Orthorhombic HoMn2Co3As3 from first principles

The starting structure is that of LaCo5P3 (Cmcm), with La replaced by Ho, the Co on one of its sites replaced by Mn, and P replaced by As.

Method
VASP relaxed the atoms and the lattice in PBE, with PBE PAW potentials (Mn_pv, Co, As, Ho_3), a 520 eV cutoff, Gaussian smearing of 0.1 eV and 8×8×2 k-points along the computed cell's own vectors. The spins are collinear and spin–orbit coupling is left out, so no moment has an orbital part. An atom's moment is the part within a sphere round it, so the atoms' moments needn't add up to the cell's. In a test, such moments on V to Ni lay typically 0.2 to 0.4 μB from measured ordered moments. In a test, a search of spin orders like the one below ended with antiparallel spins for three in four known antiferromagnets, and with parallel ones for seven in eight ferromagnets.

Computing times, on virtual CPUs of a shared server
Method | k-points | Work | Runs | Total CPU time
PBE (VASP) | 8×8×2 | 1 cell of 18 atoms, relaxed | 6 | 8.3 h
A total includes any relaxation, mostly from another method's geometry, and further runs for band edges, spin states, other properties or references, whose cells and meshes can differ.

The 4f electrons of Ho are frozen in the core, as in Ho³⁺, so no computed moment includes theirs. By Hund's rules the free ion has 10 μB, from spin and orbit together, and a crystal's field can lower that. The PBE formation energy is against the pure elements, each relaxed by the same method, and has no fitted corrections. In a test on known compounds, such values lay typically 0.05 eV per atom from measured enthalpies, and over 0.18 in one case of ten. It doesn't show whether the crystal is stable against other compounds.

Results
Net spin moment of the 18-atom cell, without the 4f electrons of Ho: PBE gives 10.85 μB
Formation energy: PBE gives −0.383 eV/atom
Volume: PBE gives 14.87 Å³ per atom

In PBE the state given has antiparallel spins that don't cancel, and no gap or one of under 0.1 eV. Its spins started with sizes of 4 μB on Mn and 2.5 μB on Co. The crystal was first relaxed from a start with parallel spins, and two other patterns of signs were then tried at that geometry. The first state is the one given. The nearest other had antiparallel spins that cancel, and lay 33 meV per atom of Co or Mn above it. An order that wasn't tried may lie lower. The relaxation kept the symmetry of the atoms and their starting spins. Any distortions of under 0.02 Å were then averaged out.

Structure
The crystal is orthorhombic, Cmcm (No. 63), with a = 3.638 Å, b = 12.263 Å, c = 11.994 Å. These and the sites are of the conventional cell, and the computed one has 18 atoms.

Element | Site | Position | Spin moment in PBE, without the 4f electrons of Ho (μB)
Mn | 8f | 0, 0.0499, 0.1425 | 2.60
Co | 8f | 0, 0.6947, 0.0686 | −0.17
Co | 4b | 0, 1/2, 0 | 0.68
As | 4c | 0, 0.6304, 1/4 | −0.05
As | 8f | 0, 0.1239, 0.5469 | −0.04
Ho | 4c | 0, 0.3442, 1/4 | −0.09